Relaxed structures: Pd2Ge

In Pd2Ge, every Pd atom was replaced by Ni or Pt. Each began in the structure of Pd2Ge, and the atoms and the lattice relaxed within its symmetry.

Pt2Ge (P63/mmc), unstable to distortion according to a learned potential, relaxed in PBE (Quantum ESPRESSO):
{"group": "P6_3/mmc", "cell": {"a": 4.232, "c": 6.159}, "sites": [["Ge", "2c", "1/3", "2/3", 0.25], ["Pt", "2a", 0, 0, 0], ["Pt", "2d", "1/3", "2/3", 0.75]]}
